HfZr3Co2 (Fd-3m)

The starting structure is that of Hf2Mn (Fd-3m), with Mn replaced by Co, and the Hf on one of its sites replaced by Zr.

Method
VASP relaxed the atoms and the lattice in PBE, with PBE PAW potentials (Co, Zr_sv, Hf_pv), a 520 eV cutoff, Gaussian smearing of 0.1 eV and 4×4×4 k-points along the computed cell's own vectors. The spins are collinear and spin–orbit coupling is left out, so no moment has an orbital part. An atom's moment is the part within a sphere round it, so the atoms' moments needn't add up to the cell's.

Computing times, on virtual CPUs of a shared Intel Xeon server
Method | k-points | Work | Runs | Total CPU time
PBE (VASP) | 4×4×4 | 1 cell of 24 atoms, relaxed | 5 | 5.4 h
A total includes any relaxation, mostly from another method's geometry, and further runs for band edges, spin states, other properties or references, whose cells and meshes can differ.

The PBE formation energy is against the pure elements, each relaxed by the same method, and has no fitted corrections. In a test on known compounds, such values lay typically 0.05 eV per atom from measured enthalpies, and over 0.18 in one case of ten. It doesn't show whether the crystal is stable against other compounds.

Structure
The crystal is cubic (Fd-3m). Its 24-atom cell in POSCAR format:
HfZr3Co2
1.0
0 6.0584 6.0584
6.0584 0 6.0584
6.0584 6.0584 0
Co Zr Hf
8 12 4
Direct
0.7895 0.4035 0.4035
0.4035 0.7895 0.4035
0.4035 0.4035 0.7895
0.4035 0.4035 0.4035
0.4605 0.8465 0.8465
0.8465 0.4605 0.8465
0.8465 0.8465 0.4605
0.8465 0.8465 0.8465
0.8114 0.8114 0.1886
0.1886 0.1886 0.8114
0.8114 0.1886 0.8114
0.1886 0.8114 0.1886
0.1886 0.8114 0.8114
0.8114 0.1886 0.1886
0.4386 0.4386 0.0614
0.0614 0.0614 0.4386
0.4386 0.0614 0.4386
0.0614 0.4386 0.0614
0.0614 0.4386 0.4386
0.4386 0.0614 0.0614
0.125 0.625 0.625
0.625 0.125 0.625
0.625 0.625 0.125
0.625 0.625 0.625

Spin moments in μB, in the same order of atoms:
PBE: 0.00 0.00 0.00 0.00 0.00 0.00 0.00 0.00 0.00 0.00 0.00 0.00 0.00 0.00 0.00 0.00 0.00 0.00 0.00 0.00 0.00 0.00 0.00 0.00

Results
Property | Method and value
Net spin moment of the 24-atom cell | PBE gives 0.00 μB
Formation energy | PBE gives −0.227 eV/atom
Volume | PBE gives 18.53 Å³ per atom

In PBE the state given has no atom with a moment of 0.1 μB or more, and no gap or one of under 0.1 eV. Its spins started with sizes of 2.5 μB on Co. The crystal was first relaxed from a start with parallel spins, and two other patterns of signs were then tried at that geometry. Both ended with much the same moments as the first. An order that wasn't tried may lie lower. The relaxation kept the symmetry of the atoms and their starting spins. Any distortions of under 0.02 Å were then averaged out.